Relaxed structures: Ca4IrO6

In Ca4IrO6, one Ir atom in 4 was replaced by Cr or Fe. All runs used one cell of 44 atoms, in which the atoms and the lattice relaxed.

Cr substituting for Ir in Ca4IrO6 (R-3c), 1 in 4, spin-polarized, relaxed in r2SCAN:
{"group": "R-3", "cell": {"a": 9.305, "c": 22.259}, "sites": [["Ca", "6c", 0, 0, 0.1243], ["Ca", "6c", 0, 0, 0.375], ["Ca", "18f", 0.0022, 0.6419, 0.1236], ["Ca", "18f", 0.0085, 0.6404, 0.6253], ["Cr", "3a", 0, 0, 0], ["Ir", "3b", 0, 0, 0.5], ["Ir", "6c", 0, 0, 0.25], ["O", "18f", 0.0268, 0.8398, 0.052], ["O", "18f", 0.029, 0.8381, 0.5519], ["O", "18f", 0.0346, 0.1915, 0.3017], ["O", "18f", 0.0352, 0.1923, 0.8012]]}

Cr substituting for Ir in Ca4IrO6 (R-3c), 1 in 4, spin-polarized, relaxed in PBEsol (doubtful):
{"group": "R-3", "cell": {"a": 9.218, "c": 22.154}, "sites": [["Ca", "6c", 0, 0, 0.125], ["Ca", "6c", 0, 0, 0.3749], ["Ca", "18f", 0.002, 0.3622, 0.8753], ["Ca", "18f", 0.002, 0.6377, 0.6253], ["Cr", "3a", 0, 0, 0], ["Ir", "3b", 0, 0, 0.5], ["Ir", "6c", 0, 0, 0.2499], ["O", "18f", 0.0267, 0.8446, 0.0501], ["O", "18f", 0.0285, 0.192, 0.3023], ["O", "18f", 0.0293, 0.1923, 0.8024], ["O", "18f", 0.0369, 0.8424, 0.5521]]}

Cr substituting for Ir in Ca4IrO6 (R-3c), 1 in 4, spin-polarized, relaxed in r2SCAN+rVV10:
{"group": "R-3", "cell": {"a": 9.261, "c": 22.208}, "sites": [["Ca", "6c", 0, 0, 0.1244], ["Ca", "6c", 0, 0, 0.375], ["Ca", "18f", 0.0021, 0.641, 0.1237], ["Ca", "18f", 0.0079, 0.6394, 0.6253], ["Cr", "3a", 0, 0, 0], ["Ir", "3b", 0, 0, 0.5], ["Ir", "6c", 0, 0, 0.25], ["O", "18f", 0.0268, 0.8397, 0.0519], ["O", "18f", 0.0289, 0.8376, 0.552], ["O", "18f", 0.0339, 0.1919, 0.3018], ["O", "18f", 0.0345, 0.1926, 0.8013]]}

Fe substituting for Ir in Ca4IrO6 (R-3c), 1 in 4, spin-polarized, relaxed in r2SCAN:
{"group": "R-3", "cell": {"a": 9.279, "c": 22.21}, "sites": [["Ca", "6c", 0, 0, 0.1235], ["Ca", "6c", 0, 0, 0.3748], ["Ca", "18f", 0.0013, 0.3627, 0.8751], ["Ca", "18f", 0.0046, 0.6384, 0.6254], ["Fe", "3a", 0, 0, 0], ["Ir", "3b", 0, 0, 0.5], ["Ir", "6c", 0, 0, 0.2495], ["O", "18f", 0.0252, 0.8444, 0.0492], ["O", "18f", 0.0301, 0.1916, 0.8026], ["O", "18f", 0.0303, 0.1918, 0.3017], ["O", "18f", 0.0386, 0.843, 0.5524]]}

Fe substituting for Ir in Ca4IrO6 (R-3c), 1 in 4, spin-polarized, relaxed in PBEsol:
{"group": "R-3", "cell": {"a": 9.206, "c": 22.145}, "sites": [["Ca", "6c", 0, 0, 0.124], ["Ca", "6c", 0, 0, 0.3748], ["Ca", "18f", 0.002, 0.364, 0.8749], ["Ca", "18f", 0.0041, 0.6379, 0.6254], ["Fe", "3a", 0, 0, 0], ["Ir", "3b", 0, 0, 0.5], ["Ir", "6c", 0, 0, 0.2496], ["O", "18f", 0.024, 0.8443, 0.0492], ["O", "18f", 0.0287, 0.1918, 0.8028], ["O", "18f", 0.029, 0.1921, 0.302], ["O", "18f", 0.0398, 0.8434, 0.5525]]}

Fe substituting for Ir in Ca4IrO6 (R-3c), 1 in 4, spin-polarized, relaxed in r2SCAN+rVV10:
{"group": "R-3", "cell": {"a": 9.238, "c": 22.159}, "sites": [["Ca", "6c", 0, 0, 0.1235], ["Ca", "6c", 0, 0, 0.3748], ["Ca", "18f", 0.001, 0.3632, 0.8752], ["Ca", "18f", 0.0044, 0.6377, 0.6254], ["Fe", "3a", 0, 0, 0], ["Ir", "3b", 0, 0, 0.5], ["Ir", "6c", 0, 0, 0.2495], ["O", "18f", 0.0254, 0.8441, 0.0492], ["O", "18f", 0.0301, 0.1921, 0.8027], ["O", "18f", 0.0303, 0.1923, 0.3018], ["O", "18f", 0.0378, 0.842, 0.5524]]}
